Relaxed structures: Pb2SnSe2Te

In Pb2SnSe2Te, every Sn atom was replaced by Mg or Zn. Each began in the structure of Pb2SnSe2Te, and the atoms and the lattice relaxed within its symmetry.

Pb2SnSe2Te (I4/mmm), relaxed in r2SCAN (VASP):
{"group": "I4/mmm", "cell": {"a": 4.417, "c": 18.718}, "sites": [["Pb", "4e", 0, 0, 0.1716], ["Se", "4e", 0, 0, 0.3371], ["Sn", "2b", 0, 0, 0.5], ["Te", "2a", 0, 0, 0]]}

Pb2SnSe2Te (I4/mmm), relaxed in PBEsol (VASP):
{"group": "I4/mmm", "cell": {"a": 4.359, "c": 18.479}, "sites": [["Pb", "4e", 0, 0, 0.1721], ["Se", "4e", 0, 0, 0.3379], ["Sn", "2b", 0, 0, 0.5], ["Te", "2a", 0, 0, 0]]}

Pb2MgSe2Te (I4/mmm), relaxed in PBEsol (VASP):
{"group": "I4/mmm", "cell": {"a": 4.276, "c": 18.045}, "sites": [["Mg", "2b", 0, 0, 0.5], ["Pb", "4e", 0, 0, 0.1706], ["Se", "4e", 0, 0, 0.3462], ["Te", "2a", 0, 0, 0]]}

Pb2MgSe2Te (I4/mmm), relaxed in LDA (CP2K):
{"group": "I4/mmm", "cell": {"a": 4.228, "c": 17.876}, "sites": [["Mg", "2b", 0, 0, 0.5], ["Pb", "4e", 0, 0, 0.1709], ["Se", "4e", 0, 0, 0.3436], ["Te", "2a", 0, 0, 0]]}

Pb2ZnSe2Te (I4/mmm), unstable to distortion according to a learned potential, relaxed in PBEsol (VASP):
{"group": "I4/mmm", "cell": {"a": 4.232, "c": 17.752}, "sites": [["Pb", "4e", 0, 0, 0.1708], ["Se", "4e", 0, 0, 0.3538], ["Te", "2a", 0, 0, 0], ["Zn", "2b", 0, 0, 0.5]]}

Pb2ZnSe2Te (I4/mmm), unstable to distortion according to a learned potential, relaxed in LDA (CP2K):
{"group": "I4/mmm", "cell": {"a": 4.174, "c": 17.56}, "sites": [["Pb", "4e", 0, 0, 0.1712], ["Se", "4e", 0, 0, 0.352], ["Te", "2a", 0, 0, 0], ["Zn", "2b", 0, 0, 0.5]]}

Pb2ZnSe2Te (I4/mmm), held on the lattice of Pb2SnSe2Te, relaxed in r2SCAN (VASP):
{"group": "I4/mmm", "cell": {"a": 4.414, "c": 18.72}, "sites": [["Pb", "4e", 0, 0, 0.1602], ["Se", "4e", 0, 0, 0.3623], ["Te", "2a", 0, 0, 0], ["Zn", "2b", 0, 0, 0.5]]}

Pb2ZnSe2Te (I4/mmm), held on the lattice of Pb2SnSe2Te, relaxed in PBEsol (VASP):
{"group": "I4/mmm", "cell": {"a": 4.355, "c": 18.487}, "sites": [["Pb", "4e", 0, 0, 0.1637], ["Se", "4e", 0, 0, 0.3593], ["Te", "2a", 0, 0, 0], ["Zn", "2b", 0, 0, 0.5]]}

Pb2ZnSe2Te (I4/mmm), held on the lattice of Pb2SnSe2Te, relaxed in LDA (CP2K):
{"group": "I4/mmm", "cell": {"a": 4.302, "c": 18.247}, "sites": [["Pb", "4e", 0, 0, 0.1655], ["Se", "4e", 0, 0, 0.3567], ["Te", "2a", 0, 0, 0], ["Zn", "2b", 0, 0, 0.5]]}
